Relaxed structures: LaRu2AsP

In LaRu2AsP, every La atom was replaced by Y or Nd. Each began in the structure of LaRu2AsP, and the atoms and the lattice relaxed within its symmetry.

LaRu2AsP (I4mm), relaxed in PBEsol (our DFT code):
{"group": "I4mm", "cell": {"a": 4.085, "c": 10.576}, "sites": [["As", "2a", 0, 0, 0.6336], ["La", "2a", 0, 0, 0.0003], ["P", "2a", 0, 0, 0.36], ["Ru", "4b", 0, 0.5, 0.2589]]}

YRu2AsP (I4mm), relaxed in r2SCAN (VASP):
{"group": "I4mm", "cell": {"a": 4.091, "c": 9.873}, "sites": [["As", "2a", 0, 0, 0.624], ["P", "2a", 0, 0, 0.3688], ["Ru", "4b", 0, 0.5, 0.2594], ["Y", "2a", 0, 0, 0.0001]]}

NdRu2AsP (I4mm), spin-polarized, relaxed in r2SCAN (VASP):
{"group": "I4mm", "cell": {"a": 4.104, "c": 10.434}, "sites": [["As", "2a", 0, 0, 0.6324], ["Nd", "2a", 0, 0, 0.0005], ["P", "2a", 0, 0, 0.3605], ["Ru", "4b", 0, 0.5, 0.2591]]}

NdRu2AsP (I4mm), held on the lattice of LaRu2AsP, spin-polarized, relaxed in PBEsol (our DFT code):
{"group": "I4mm", "cell": {"a": 4.085, "c": 10.576}, "sites": [["As", "2a", 0, 0, 0.6327], ["Nd", "2a", 0, 0, 0.9998], ["P", "2a", 0, 0, 0.3608], ["Ru", "4b", 0, 0.5, 0.2592]]}

NdRu2AsP (I4mm), held on the lattice of LaRu2AsP, spin-polarized, relaxed in r2SCAN (VASP):
{"group": "I4mm", "cell": {"a": 4.095, "c": 10.974}, "sites": [["As", "2a", 0, 0, 0.6385], ["Nd", "2a", 0, 0, 0.9996], ["P", "2a", 0, 0, 0.3557], ["Ru", "4b", 0, 0.5, 0.2589]]}
